Relaxed structures: Mo3ReS8

A uniaxial stress strained Mo3ReS8 along [001]. Positive strain is tensile. Indices refer to the conventional cell of the ordered crystal (Pmm2). On the hexagonal axes of the simpler crystal in which Mo and Re aren't told apart, [001] is of the type <10-10>. The atoms and the rest of the lattice relaxed, so that the only stress is the imposed one.

Mo3ReS8 (Pmm2), -0.5% uniaxial strain along [001], relaxed in PBE+D3(BJ) (VASP):
{"group": "Pmm2", "cell": {"a": 3.138, "b": 12.053, "c": 5.425}, "sites": [["Mo", "1a", 0, 0, 0.3344], ["Mo", "1c", 0.5, 0, 0.8339], ["Mo", "1d", 0.5, 0.5, 0.1836], ["Re", "1b", 0, 0.5, 0.6483], ["S", "2g", 0, 0.1305, 0.6677], ["S", "2g", 0, 0.3647, 0.3314], ["S", "2h", 0.5, 0.1303, 0.1674], ["S", "2h", 0.5, 0.3739, 0.8334]]}

Mo3ReS8 (Pmm2), +0.5% uniaxial strain along [001], relaxed in PBE+D3(BJ) (VASP):
{"group": "Pmm2", "cell": {"a": 3.131, "b": 12.039, "c": 5.48}, "sites": [["Mo", "1a", 0, 0, 0.3338], ["Mo", "1c", 0.5, 0, 0.8333], ["Mo", "1d", 0.5, 0.5, 0.1849], ["Re", "1b", 0, 0.5, 0.6481], ["S", "2g", 0, 0.1302, 0.6664], ["S", "2g", 0, 0.365, 0.3328], ["S", "2h", 0.5, 0.1301, 0.1661], ["S", "2h", 0.5, 0.3744, 0.8347]]}

Mo3ReS8 (Pmm2), +1% uniaxial strain along [001], relaxed in PBE+D3(BJ) (VASP):
{"group": "Pmm2", "cell": {"a": 3.128, "b": 12.032, "c": 5.507}, "sites": [["Mo", "1a", 0, 0, 0.3337], ["Mo", "1c", 0.5, 0, 0.8333], ["Mo", "1d", 0.5, 0.5, 0.1852], ["Re", "1b", 0, 0.5, 0.6478], ["S", "2g", 0, 0.1301, 0.666], ["S", "2g", 0, 0.3651, 0.3332], ["S", "2h", 0.5, 0.13, 0.1657], ["S", "2h", 0.5, 0.3747, 0.8351]]}

Mo3ReS8 (Pmm2), +1% uniaxial strain along [001], other dimensions held, relaxed in PBE+D3(BJ) (VASP) (doubtful: a control may not isolate what it is meant to, or may not be quite as described):
{"group": "Pmm2", "cell": {"a": 3.132, "b": 12.042, "c": 5.507}, "sites": [["Mo", "1a", 0, 0, 0.3338], ["Mo", "1c", 0.5, 0, 0.8334], ["Mo", "1d", 0.5, 0.5, 0.1851], ["Re", "1b", 0, 0.5, 0.6477], ["S", "2g", 0, 0.13, 0.6661], ["S", "2g", 0, 0.3653, 0.3331], ["S", "2h", 0.5, 0.1299, 0.1658], ["S", "2h", 0.5, 0.3749, 0.8349]]}
